Tetragonal AuAlZn from first principles

AuAlZn was modelled from AuAl2 (Fm-3m) by making a 1 + 1 superlattice of Al and Zn (001) planes.

Method
r2SCAN: meta-GGA DFT (VASP), gave the structure
HSE06: hybrid DFT (VASP), at the r2SCAN geometry
SevenNet-0: machine-learned potential, relaxed for itself
optPBE-vdW: plane-wave DFT (VASP), relaxed for itself

Computing times, on virtual CPUs of a shared Intel Xeon server
Method | k-points | One run
r2SCAN (VASP) | 9×9×6 | not given
r2SCAN (GPAW) | 9×9×6 | 8.2 min on 2 CPUs
optPBE-vdW (VASP) | 9×9×6 | not given
rSCAN (VASP) | 9×9×6 | not given
HSE06 (VASP) | 8×8×6 | not given
HSEsol (VASP) | 8×8×6 | not given
SevenNet-0 | n/a | under 1 s on 1 CPU
One run is the wall time to compute the 6-atom cell from scratch, at fixed geometry with those k-points, plus any analysis of its bands, orbitals and charges, which differs between methods. HSE06 (VASP) takes its exact exchange from every second k-point along each axis. HSEsol (VASP) takes its exact exchange from every second k-point along each axis.

HSE06 tends to make a metal's bands too wide and its moments too large, so a GGA is often nearer to measurement. optPBE-vdW is a nonlocal van der Waals functional whose exchange was fitted to molecular dimers. The density of states is a broadened average over interpolated bands, and can be 20% or more from the value at the Fermi level itself.

Structure
The crystal is tetragonal (P4/nmm). Its primitive cell in extended XYZ format, in Å:
6
Lattice="4.3099 0 0 0 4.3099 0 0 0 5.8547" pbc="T T T"
Zn 2.155 0 1.464
Zn 0 2.155 1.464
Al 0 2.155 4.391
Al 2.155 0 4.391
Au 0 0 5.779
Au 2.155 2.155 3.003

Properties
Property | Method and value
Formation energy (eV/atom) | r2SCAN gives −0.315, SevenNet-0 gives −0.309, optPBE-vdW gives −0.304
Volume per atom (Å³) | r2SCAN gives 18.13, SevenNet-0 gives 18.88, optPBE-vdW gives 19.02
Density of states within 0.4 eV of E_F (states/eV per atom) | r2SCAN gives 0.33, HSE06 gives 0.29, optPBE-vdW gives 0.36

It has no band gap in r2SCAN. It has none in HSE06 or HSEsol either.

Stability
At 0 K, SevenNet-0 finds a vibration that is very soft or unstable.